Relaxed structures: CoNi3

Films of CoNi3 with (100) faces were cut to different thicknesses. Each has the bulk's composition, and bare surfaces. The in-plane lattice was held at the bulk's, and all atoms relaxed.

The (100) surface of CoNi3 (I4/mmm), 3.5 Å film, spin-polarized, relaxed in PBEsol (VASP):
8
Lattice="6.9585 0 0 0 3.4517 0 0 0 14.7259" pbc="T T F"
Ni 0 1.726 6.501
Ni 1.79 0 6.552
Ni 5.168 0 6.552
Co 3.479 1.726 6.637
Co 0 0 8.089
Ni 3.479 0 8.225
Ni 1.689 1.726 8.174
Ni 5.27 1.726 8.174

The (100) surface of CoNi3 (I4/mmm), 5.2 Å film, spin-polarized, relaxed in PBEsol (VASP):
12
Lattice="6.9585 0 0 0 3.4517 0 0 0 16.4517" pbc="T T F"
Ni 1.758 0 6.542
Ni 5.2 0 6.542
Ni 0 1.726 6.547
Co 3.479 1.726 6.529
Co 0 0 8.226
Ni 3.479 0 8.226
Ni 1.751 1.726 8.226
Ni 5.207 1.726 8.226
Ni 1.758 0 9.91
Ni 5.2 0 9.91
Ni 0 1.726 9.905
Co 3.479 1.726 9.923

The (100) surface of CoNi3 (I4/mmm), 6.9 Å film, spin-polarized, relaxed in PBEsol (VASP):
16
Lattice="6.9585 0 0 0 3.4517 0 0 0 18.1776" pbc="T T F"
Ni 1.78 0 6.545
Ni 5.178 0 6.545
Ni 0 1.726 6.53
Co 3.479 1.726 6.557
Co 0 0 8.15
Ni 3.479 0 8.234
Ni 1.749 1.726 8.217
Ni 5.209 1.726 8.217
Ni 0 1.726 9.944
Ni 1.73 0 9.961
Ni 5.229 0 9.961
Co 3.479 1.726 10.028
Co 0 0 11.62
Ni 3.479 0 11.647
Ni 1.699 1.726 11.632
Ni 5.259 1.726 11.632
